Relaxed structures: NiCuAl2

Biaxial strain was applied to NiCuAl2 in the (001) plane. Positive strain is tensile. The atoms and the rest of the lattice relaxed, so that the only stress is the imposed one.

NiCuAl2 (P4/mmm), +1.5% biaxial strain in the (001) plane, relaxed in PBE (VASP):
{"group": "P4/mmm", "cell": {"a": 2.972, "c": 5.801}, "sites": [["Al", "2g", 0, 0, 0.2391], ["Cu", "1d", 0.5, 0.5, 0.5], ["Ni", "1c", 0.5, 0.5, 0]]}

NiCuAl2 (P4/mmm), +3% biaxial strain in the (001) plane, relaxed in PBE (VASP):
{"group": "P4/mmm", "cell": {"a": 3.016, "c": 5.69}, "sites": [["Al", "2g", 0, 0, 0.2396], ["Cu", "1d", 0.5, 0.5, 0.5], ["Ni", "1c", 0.5, 0.5, 0]]}

NiCuAl2 (P4/mmm), +4.5% biaxial strain in the (001) plane, relaxed in PBE (VASP):
{"group": "P4/mmm", "cell": {"a": 3.06, "c": 5.606}, "sites": [["Al", "2g", 0, 0, 0.2401], ["Cu", "1d", 0.5, 0.5, 0.5], ["Ni", "1c", 0.5, 0.5, 0]]}

NiCuAl2 (P4/mmm), +4.5% biaxial strain in the (001) plane, other dimensions held, relaxed in PBE (VASP):
{"group": "P4/mmm", "cell": {"a": 3.06, "c": 5.917}, "sites": [["Al", "2g", 0, 0, 0.2374], ["Cu", "1d", 0.5, 0.5, 0.5], ["Ni", "1c", 0.5, 0.5, 0]]}
